Computed properties of Ag5BrI4 (I4/mmm)

Ag5BrI4 was modelled from Na5BrI4 (I4/mmm) by replacing Na by Ag.

How was it computed?
The geometry is from r2SCAN (our DFT code, 500 eV cutoff) under symmetry constraints. Single-point runs followed with the hybrid HSE06 (our DFT code). Values from PBEsol (our DFT code) follow a separate relaxation.

Computing times, on virtual CPUs of a shared AMD EPYC server
Method | k-points | One run
r2SCAN (our DFT code) | 6×6×6 | 90 s on 1 CPU
PBEsol (our DFT code) | 6×6×6 | 60 s on 1 CPU
mBEEF (VASP) | 6×6×6 | not given
rSCAN (VASP) | 6×6×6 | not given
LC-ωPBE (VASP) | 3×3×3 | not given
HSE06 (our DFT code) | 3×3×3 | 48 s on 2 CPUs
One run is the wall time to compute the 10-atom cell from scratch, at fixed geometry with those k-points, plus any analysis of its bands, orbitals and charges, which differs between methods.

Spin-orbit coupling is left out of the properties listed below, though the crystal holds I. The formation energy's elemental references include the Br2 molecule and the I2 molecule.

Where are the atoms?
data_Ag5BrI4
_symmetry_space_group_name_H-M 'I4/mmm'
_symmetry_Int_Tables_number 139
_cell_length_a 4.301
_cell_length_b 4.301
_cell_length_c 30.17
_cell_angle_alpha 90
_cell_angle_beta 90
_cell_angle_gamma 90
loop_
_atom_site_label
_atom_site_fract_x
_atom_site_fract_y
_atom_site_fract_z
Ag1 0 0 0
Ag2 0 0 0.1997
Ag3 0 0 0.4044
Br1 0 0 0.5
I1 0 0 0.0967
I2 0 0 0.3015

What does the calculation predict?
Property | r2SCAN | HSE06 | PBEsol
Band gap (eV) | 1.22 | 1.86 | 0.42
Formation energy (eV/atom) | −0.419 | n/a | −0.315
Volume per atom (Å³) | 27.90 | n/a | 26.08
Bulk modulus (GPa) | n/a | n/a | 48
Harmonic-mean hole mass (m_e) | 0.54 | n/a | 0.45
Mean electronic permittivity | 6.20 | n/a | 7.91

In r2SCAN the gap is indirect; the valence edge is mainly I p and Ag d; the conduction edge is mainly Ag s. LC-ωPBE typically makes a semiconductor's gap 4.5 eV too wide. The hybrid LC-ωPBE in the program VASP disagrees on the band gap, giving 7.86 eV.

What is known of its stability?
At 0 K, r2SCAN finds a vibration that is very soft or unstable.